Relaxed structures: Pt2GeSi

The outermost plane of Ge on both faces of a (100) film of Pt2GeSi was replaced by Pd, Sn or Ta. The film has 12 atoms in its cell. They relaxed, at the in-plane lattice that an earlier step gave it.

A (100) film of Pt2GeSi, about 8 Å thick ({110} on the underlying tetragonal axes), relaxed in PBE (Quantum ESPRESSO):
12
Lattice="4.976 0.0002 0 -0.0002 5.059 0 0 0 17.9716" pbc="T T F"
Ge 2.488 0.894 6.347
Pt 2.488 3.474 6.446
Pt 0 1.596 6.635
Si 0 4.172 6.593
Si 0 0.856 8.986
Pt 2.488 1.57 8.986
Pt 0 3.442 8.986
Ge 2.488 4.157 8.986
Pt 0 1.596 11.336
Si 0 4.172 11.379
Pt 2.488 3.474 11.526
Ge 2.488 0.894 11.624

A (100) film of Pt2GeSi, about 8 Å thick ({110} on the underlying tetragonal axes), with Pd for the outermost Ge, relaxed in PBE (Quantum ESPRESSO):
12
Lattice="4.976 0.0002 0 -0.0002 5.059 0 0 0 18.2706" pbc="T T F"
Pd 2.488 0.825 6.391
Si 0 4.251 6.725
Pt 2.488 3.383 6.805
Pt 0 1.617 6.901
Si 0 0.878 9.135
Pt 2.488 1.565 9.135
Pt 0 3.495 9.135
Ge 2.488 4.208 9.135
Pt 0 1.617 11.369
Pt 2.488 3.383 11.465
Si 0 4.251 11.546
Pd 2.488 0.825 11.879

A (100) film of Pt2GeSi, about 8 Å thick ({110} on the underlying tetragonal axes), with Sn for the outermost Ge, relaxed in PBE (Quantum ESPRESSO):
12
Lattice="4.976 0.0002 0 -0.0002 5.059 0 0 0 18.2706" pbc="T T F"
Sn 2.488 0.868 5.853
Pt 2.488 3.435 6.659
Si 0 4.186 6.816
Pt 0 1.616 6.863
Si 0 0.828 9.135
Pt 2.488 1.622 9.135
Pt 0 3.416 9.135
Ge 2.488 4.225 9.135
Pt 0 1.616 11.407
Si 0 4.186 11.454
Pt 2.488 3.435 11.612
Sn 2.488 0.868 12.418

A (100) film of Pt2GeSi, about 8 Å thick ({110} on the underlying tetragonal axes), with Ta for the outermost Ge, relaxed in PBE (Quantum ESPRESSO):
12
Lattice="4.976 0.0002 0 -0.0002 5.059 0 0 0 18.2706" pbc="T T F"
Pt 0 1.684 6.612
Pt 2.488 3.268 6.577
Si 0 4.171 6.598
Ta 2.488 0.717 6.722
Si 0 1.004 9.135
Pt 2.488 1.773 9.135
Pt 0 3.58 9.135
Ge 2.488 4.261 9.135
Ta 2.488 0.717 11.549
Pt 0 1.684 11.658
Pt 2.488 3.268 11.694
Si 0 4.171 11.672
